Relaxed structures: BaCaTi2O6

Biaxial strain was applied to BaCaTi2O6 in the (001) plane. Positive strain is tensile. The atoms and the rest of the lattice relaxed, so that the only stress is the imposed one.

BaCaTi2O6 (P4/mmm), +4.5% biaxial strain in the (001) plane, relaxed in PBEsol (VASP):
{"group": "P4/mmm", "cell": {"a": 4.094, "c": 7.631}, "sites": [["Ba", "1b", 0, 0, 0.5], ["Ca", "1a", 0, 0, 0], ["O", "1c", 0.5, 0.5, 0], ["O", "1d", 0.5, 0.5, 0.5], ["O", "4i", 0, 0.5, 0.2365], ["Ti", "2h", 0.5, 0.5, 0.2433]]}

BaCaTi2O6 (P4/mmm), +4.5% biaxial strain in the (001) plane, other dimensions held, relaxed in PBEsol (VASP):
{"group": "P4/mmm", "cell": {"a": 4.094, "c": 7.817}, "sites": [["Ba", "1b", 0, 0, 0.5], ["Ca", "1a", 0, 0, 0], ["O", "1c", 0.5, 0.5, 0], ["O", "1d", 0.5, 0.5, 0.5], ["O", "4i", 0, 0.5, 0.2365], ["Ti", "2h", 0.5, 0.5, 0.2423]]}
